Magnetic moments of Mn7SnO12 (R-3)

The starting structure is that of Mn7PbO12 (R-3), with Pb replaced by Sn.

VASP relaxed the atoms and the lattice in PBE+U, with PBE PAW potentials (O, Mn_pv, Sn_d), a 520 eV cutoff, Gaussian smearing of 0.05 eV, U = 3.9 eV on Mn d and 4×4×4 k-points along the computed cell's own vectors. r2SCAN was run once at that geometry, with no U, from the same starting spins. The spins are collinear and spin–orbit coupling is left out, so no moment has an orbital part. An atom's moment is the part within a sphere round it, so the atoms' moments needn't add up to the cell's. In a test, such moments on V to Ni lay typically 0.2 to 0.4 μB from measured ordered moments. In a test, a search of spin orders like the one below ended with antiparallel spins for three in four known antiferromagnets, and with parallel ones for seven in eight ferromagnets.

Computing times, on virtual CPUs of a shared server
Method | k-points | Work | Runs | Total CPU time
PBE+U (VASP) | 4×4×4 | 1 cell of 20 atoms, relaxed | 10 | 3.2 h
r2SCAN (VASP) | 4×4×4 | 1 cell of 20 atoms, fixed geometry | 1 | 28 min
A total includes any relaxation, mostly from another method's geometry, and further runs for band edges, spin states, other properties or references, whose cells and meshes can differ.

The relaxed crystal lies within 0.1 Å of the higher symmetry Im-3. In a test of crystals so near a higher symmetry, about one in twenty had stopped over 1 meV per atom short of its minimum. In a metal, r2SCAN tends to overstate moments. The PBE+U formation energy is against the pure elements, each relaxed by the same method but with no U on Mn. It includes the fitted corrections of Wang et al. (2021) that the Materials Project uses: −0.687 eV for each O and −1.668 eV for each Mn. In a test on known compounds, such values lay typically 0.05 eV per atom from measured enthalpies, and over 0.18 in one case of ten. It doesn't show whether the crystal is stable against other compounds.

The crystal is trigonal (R-3). Its 20-atom cell in fractional coordinates:
a, b, c = 6.536, 6.536, 6.536 Å; α, β, γ = 109.5°, 109.5°, 109.5°
O 0.8676 0.6891 0.1817
O 0.1817 0.8676 0.6891
O 0.6891 0.1817 0.8676
O 0.1324 0.3109 0.8183
O 0.8183 0.1324 0.3109
O 0.3109 0.8183 0.1324
O 0.4902 0.3118 0.1792
O 0.1792 0.4902 0.3118
O 0.3118 0.1792 0.4902
O 0.5098 0.6882 0.8208
O 0.8208 0.5098 0.6882
O 0.6882 0.8208 0.5098
Mn 0.5 0.5 0
Mn 0 0.5 0.5
Mn 0.5 0 0.5
Mn 0 0 0.5
Mn 0.5 0 0
Mn 0 0.5 0
Mn 0.5 0.5 0.5
Sn 0 0 0

Spin moments in μB, in the same order of atoms:
PBE+U: −0.11 −0.11 −0.11 −0.11 −0.11 −0.11 −0.11 −0.11 −0.11 −0.11 −0.11 −0.11 4.01 4.01 4.01 3.89 3.89 3.89 3.87 −0.05
r2SCAN: −0.01 −0.01 −0.01 −0.01 −0.01 −0.01 −0.01 −0.01 −0.01 −0.01 −0.01 −0.01 3.88 3.88 3.88 3.65 3.65 3.65 3.63 0.02

Property | Method and value
Net spin moment of the 20-atom cell | PBE+U gives 27.00 μB, r2SCAN gives 26.99 μB
Formation energy | PBE+U gives −1.900 eV/atom
Volume | PBE+U gives 10.73 Å³ per atom

In PBE+U the state given has parallel spins, and no gap or one of under 0.1 eV. Its spins started with sizes of 5 μB on Mn. The crystal was first relaxed from a start with parallel spins, and two other patterns of signs were then tried at that geometry. The first state is the one given. The nearest other had antiparallel spins that don't cancel, with a net moment of 3.05 μB for this cell, and lay 94 meV per atom of Mn above it. An order that wasn't tried may lie lower. The relaxation kept the symmetry of the atoms and their starting spins. Any distortions of under 0.02 Å were then averaged out.